Relaxed structures: AuO

One point defect at a time was put into AuO: O vacancy; Au vacancy (next to 2 O); Au vacancy (next to 4 O). The perfect cell has 32 atoms. Its lattice was held, and the atoms relaxed.

A neutral O vacancy in AuO (C2/c), 32-atom cell, relaxed in r2SCAN:
31
Lattice="-2.2334 -3.8332 5.1423 -2.2334 3.8332 5.1423 -10.7913 -3.8332 -5.0938" pbc="T T T"
Au -8.752 -3.005 -2.622
O -10.073 -4.361 -1.917
O -8.356 -2.283 -0.637
Au -9.797 -4.897 0.01
Au -6.531 -1.926 0.036
Au -9.92 -1.005 0.027
Au -12.319 0.155 0.285
O -11.163 -3.574 0.684
O -4.643 -1.489 0.675
O -9.56 -5.528 1.897
O -9.578 -1.633 1.938
O -2.976 0.41 1.898
Au -1.118 -0.057 2.505
Au -10.912 -2.975 2.601
Au -7.678 -1.897 2.585
Au -4.387 -0.878 2.573
Au -7.671 1.889 2.594
O -12.314 -4.287 3.229
O -5.775 -2.178 3.241
O -5.765 1.645 3.277
O -4.024 -4.015 4.48
O -10.626 -2.367 4.508
O -4.146 -0.304 4.497
Au -5.474 -2.809 5.141
Au -2.257 -0.043 5.14
Au -8.756 -1.934 5.173
Au -5.493 1.033 5.179
O -6.894 -1.519 5.845
O -5.246 0.45 7.107
Au -6.618 -0.866 7.772
Au -3.387 0.022 7.751

A neutral O vacancy in AuO (C2/c), 32-atom cell, relaxed in PBEsol:
31
Lattice="-2.1812 -3.8988 5.1043 -2.1812 3.8988 5.1043 -10.6074 -3.8988 -5.086" pbc="T T T"
Au -8.595 -3.078 -2.669
Au -5.342 -1.971 -2.547
O -9.865 -4.479 -1.952
O -8.238 -2.316 -0.665
Au -9.609 -4.978 -0.016
Au -6.428 -1.948 0.012
Au -9.77 -0.996 0.033
Au -12.271 0.084 0.216
O -10.928 -3.597 0.637
O -4.55 -1.48 0.636
O -9.4 -5.597 1.871
O -9.417 -1.63 1.94
O -2.92 0.443 1.907
Au -4.303 -0.891 2.545
Au -1.084 -0.066 2.513
Au -10.704 -3.029 2.567
Au -7.525 -1.939 2.553
O -12.069 -4.375 3.185
O -5.635 -2.255 3.194
O -5.629 1.655 3.222
O -3.895 -4.094 4.469
O -10.436 -2.446 4.481
O -4.073 -0.327 4.473
Au -5.338 -2.851 5.108
Au -8.579 -1.979 5.122
Au -2.197 -0.032 5.104
Au -5.383 1.058 5.129
O -6.734 -1.525 5.78
O -5.137 0.491 7.058
Au -6.458 -0.878 7.708
Au -3.291 0.041 7.686

A neutral Au vacancy (next to 2 O) in AuO (C2/c), 32-atom cell, relaxed in r2SCAN:
{"group": "P-1", "cell": {"a": 6.791, "b": 6.791, "c": 12.534, "alpha": 98.51, "beta": 101.37, "gamma": 111.28}, "sites": [["Au", "1d", 0.5, 0, 0], ["Au", "1f", 0.5, 0, 0.5], ["Au", "1g", 0, 0.5, 0.5], ["Au", "2i", 0.1269, 0.8707, 0.2504], ["Au", "2i", 0.1276, 0.3832, 0.2508], ["Au", "2i", 0.246, 0.2468, 0.4983], ["Au", "2i", 0.2517, 0.2612, 0], ["Au", "2i", 0.3724, 0.1246, 0.7499], ["Au", "2i", 0.376, 0.6243, 0.7496], ["O", "2i", 0.0568, 0.5155, 0.6653], ["O", "2i", 0.0997, 0.1393, 0.3328], ["O", "2i", 0.1455, 0.6102, 0.1674], ["O", "2i", 0.193, 0.239, 0.8333], ["O", "2i", 0.3063, 0.2753, 0.1659], ["O", "2i", 0.3516, 0.8893, 0.8334], ["O", "2i", 0.3962, 0.358, 0.6646], ["O", "2i", 0.4472, 0.9854, 0.3341]]}

A neutral Au vacancy (next to 2 O) in AuO (C2/c), 32-atom cell, relaxed in PBEsol:
{"group": "P-1", "cell": {"a": 6.783, "b": 6.783, "c": 12.393, "alpha": 98.47, "beta": 102.38, "gamma": 109.83}, "sites": [["Au", "1d", 0.5, 0, 0], ["Au", "1f", 0.5, 0, 0.5], ["Au", "1g", 0, 0.5, 0.5], ["Au", "2i", 0.1273, 0.8711, 0.2504], ["Au", "2i", 0.128, 0.3832, 0.2509], ["Au", "2i", 0.2455, 0.2463, 0.4982], ["Au", "2i", 0.2526, 0.2604, 0], ["Au", "2i", 0.3726, 0.1249, 0.7502], ["Au", "2i", 0.3754, 0.6241, 0.7496], ["O", "2i", 0.0551, 0.5098, 0.6663], ["O", "2i", 0.0932, 0.1371, 0.3314], ["O", "2i", 0.1532, 0.6131, 0.1688], ["O", "2i", 0.1936, 0.2444, 0.8326], ["O", "2i", 0.3051, 0.2699, 0.1666], ["O", "2i", 0.3447, 0.887, 0.8328], ["O", "2i", 0.4019, 0.3598, 0.6655], ["O", "2i", 0.4481, 0.9908, 0.3331]]}

A neutral Au vacancy (next to 4 O) in AuO (C2/c), 32-atom cell, relaxed in r2SCAN:
{"group": "P-1", "cell": {"a": 6.791, "b": 6.791, "c": 12.534, "alpha": 98.51, "beta": 101.37, "gamma": 111.28}, "sites": [["Au", "1b", 0, 0, 0.5], ["Au", "1f", 0.5, 0, 0.5], ["Au", "1h", 0.5, 0.5, 0.5], ["Au", "2i", 0.0964, 0.343, 0.7536], ["Au", "2i", 0.1362, 0.3796, 0.2517], ["Au", "2i", 0.2493, 0.75, 0.0004], ["Au", "2i", 0.2507, 0.2519, 0.0013], ["Au", "2i", 0.3727, 0.1226, 0.7503], ["Au", "2i", 0.377, 0.1253, 0.253], ["O", "2i", 0.0703, 0.3628, 0.0837], ["O", "2i", 0.0721, 0.8002, 0.3998], ["O", "2i", 0.1927, 0.3922, 0.4102], ["O", "2i", 0.2261, 0.015, 0.0856], ["O", "2i", 0.2742, 0.4862, 0.916], ["O", "2i", 0.3202, 0.1117, 0.586], ["O", "2i", 0.4299, 0.1395, 0.9167], ["O", "2i", 0.4667, 0.7615, 0.5821]]}

A neutral Au vacancy (next to 4 O) in AuO (C2/c), 32-atom cell, relaxed in PBEsol:
{"group": "P-1", "cell": {"a": 6.783, "b": 6.783, "c": 12.393, "alpha": 98.47, "beta": 102.38, "gamma": 109.83}, "sites": [["Au", "1b", 0, 0, 0.5], ["Au", "1f", 0.5, 0, 0.5], ["Au", "1h", 0.5, 0.5, 0.5], ["Au", "2i", 0.0959, 0.3424, 0.7539], ["Au", "2i", 0.1364, 0.3817, 0.251], ["Au", "2i", 0.2487, 0.7495, 0.0001], ["Au", "2i", 0.2509, 0.2518, 0.0011], ["Au", "2i", 0.3734, 0.1227, 0.7508], ["Au", "2i", 0.3738, 0.1235, 0.2524], ["O", "2i", 0.072, 0.3691, 0.0826], ["O", "2i", 0.0766, 0.8022, 0.4005], ["O", "2i", 0.1923, 0.393, 0.411], ["O", "2i", 0.2188, 0.0122, 0.0843], ["O", "2i", 0.2795, 0.4877, 0.9162], ["O", "2i", 0.3207, 0.1165, 0.5854], ["O", "2i", 0.4297, 0.1341, 0.9179], ["O", "2i", 0.4643, 0.7611, 0.5817]]}
